Relaxed structures: InCl

In InCl, every In atom was replaced by Na or Tl. Each began in the structure of InCl, and the atoms and the lattice relaxed within its symmetry.

InCl (Cmcm), relaxed in r2SCAN+rVV10 (VASP):
{"group": "Cmcm", "cell": {"a": 4.186, "b": 12.117, "c": 4.44}, "sites": [["Cl", "4c", 0, 0.1602, 0.25], ["In", "4c", 0, 0.3927, 0.25]]}

InCl (Cmcm), relaxed in rev-vdW-DF2 (VASP):
{"group": "Cmcm", "cell": {"a": 4.276, "b": 12.17, "c": 4.482}, "sites": [["Cl", "4c", 0, 0.1541, 0.25], ["In", "4c", 0, 0.3898, 0.25]]}

InCl (Cmcm), relaxed in LDA (CP2K):
{"group": "Cmcm", "cell": {"a": 4.147, "b": 11.691, "c": 4.316}, "sites": [["Cl", "4c", 0, 0.1547, 0.25], ["In", "4c", 0, 0.3945, 0.25]]}

NaCl (Cmcm), unstable to distortion according to a learned potential, relaxed in r2SCAN+rVV10 (VASP):
{"group": "Cmcm", "cell": {"a": 3.728, "b": 11.759, "c": 4.011}, "sites": [["Cl", "4c", 0, 0.1295, 0.25], ["Na", "4c", 0, 0.3643, 0.25]]}

NaCl (Cmcm), unstable to distortion according to a learned potential, relaxed in rev-vdW-DF2 (VASP):
{"group": "Cmcm", "cell": {"a": 3.762, "b": 11.93, "c": 4.049}, "sites": [["Cl", "4c", 0, 0.1295, 0.25], ["Na", "4c", 0, 0.3639, 0.25]]}

NaCl (Cmcm), unstable to distortion according to a learned potential, relaxed in LDA (CP2K):
{"group": "Cmcm", "cell": {"a": 3.647, "b": 11.293, "c": 4.051}, "sites": [["Cl", "4c", 0, 0.1268, 0.25], ["Na", "4c", 0, 0.3687, 0.25]]}

TlCl (Cmcm), relaxed in r2SCAN+rVV10 (VASP):
{"group": "Cmcm", "cell": {"a": 4.128, "b": 11.873, "c": 4.799}, "sites": [["Cl", "4c", 0, 0.1388, 0.25], ["Tl", "4c", 0, 0.3892, 0.25]]}

TlCl (Cmcm), relaxed in rev-vdW-DF2 (VASP):
{"group": "Cmcm", "cell": {"a": 4.188, "b": 12.001, "c": 4.804}, "sites": [["Cl", "4c", 0, 0.1364, 0.25], ["Tl", "4c", 0, 0.3862, 0.25]]}

TlCl (Cmcm), relaxed in LDA (CP2K):
{"group": "Cmcm", "cell": {"a": 4.097, "b": 11.618, "c": 4.628}, "sites": [["Cl", "4c", 0, 0.1389, 0.25], ["Tl", "4c", 0, 0.3903, 0.25]]}

NaCl (Cmcm), held on the lattice of InCl, relaxed in r2SCAN+rVV10 (VASP):
{"group": "Cmcm", "cell": {"a": 4.186, "b": 12.119, "c": 4.44}, "sites": [["Cl", "4c", 0, 0.1338, 0.25], ["Na", "4c", 0, 0.3576, 0.25]]}

NaCl (Cmcm), held on the lattice of InCl, relaxed in rev-vdW-DF2 (VASP):
{"group": "Cmcm", "cell": {"a": 4.276, "b": 12.168, "c": 4.483}, "sites": [["Cl", "4c", 0, 0.1336, 0.25], ["Na", "4c", 0, 0.3568, 0.25]]}

NaCl (Cmcm), held on the lattice of InCl, relaxed in LDA (CP2K):
{"group": "Cmcm", "cell": {"a": 4.148, "b": 11.691, "c": 4.315}, "sites": [["Cl", "4c", 0, 0.1306, 0.25], ["Na", "4c", 0, 0.3613, 0.25]]}
